LaTeO (Cmce)

This crystal was built from LaSO (Cmce) by replacing S by Te.

Method
Structure relaxed by PBE in the program VASP. Relaxed separately: the machine-learned potential MACE-MPA-0.

Computing times, on virtual CPUs of a shared server
Method | k-points | One run
PBE (VASP) | 6×6×6 | 4.3 min on 12 CPUs
MACE-MPA-0 | n/a | under 1 s on 1 CPU
One run is the wall time to compute the 12-atom cell from scratch, at fixed geometry with those k-points, plus any analysis of its bands, orbitals and charges, which differs between methods.

The density of states is a broadened average over interpolated bands, and can be 20% or more from the value at the Fermi level itself. The orbitals' densities at the program's own Fermi level add up to more than the PBE density of states. Two such values in three are over 10% too low, and some by half.

Structure
The crystal is orthorhombic (Cmce). Its primitive cell in fractional coordinates:
a, b, c = 7.808, 7.808, 6.336 Å; α, β, γ = 90°, 90°, 47.93°
O 0.4906 0.0094 0.25
O 0.0094 0.4906 0.75
O 0.9906 0.5094 0.25
O 0.5094 0.9906 0.75
Te 0.6583 0.3417 0.6592
Te 0.3417 0.6583 0.3408
Te 0.1583 0.8417 0.8408
Te 0.8417 0.1583 0.1592
La 0.3242 0.3242 0
La 0.1758 0.1758 0.5
La 0.8242 0.8242 0.5
La 0.6758 0.6758 0

Properties
Property | PBE | MACE-MPA-0
Formation energy (eV/atom) | −2.400 | −2.500
Volume per atom (Å³) | 23.89 | 23.32
Bulk modulus (GPa) | n/a | 63
Density of states within 0.4 eV of E_F (states/eV per atom) | 0.15 | n/a

It has no band gap in PBE, and the states at the Fermi level are mainly Te p.

Stability
At 0 K, MACE-MPA-0 finds no imaginary vibration in a supercell of 24 atoms.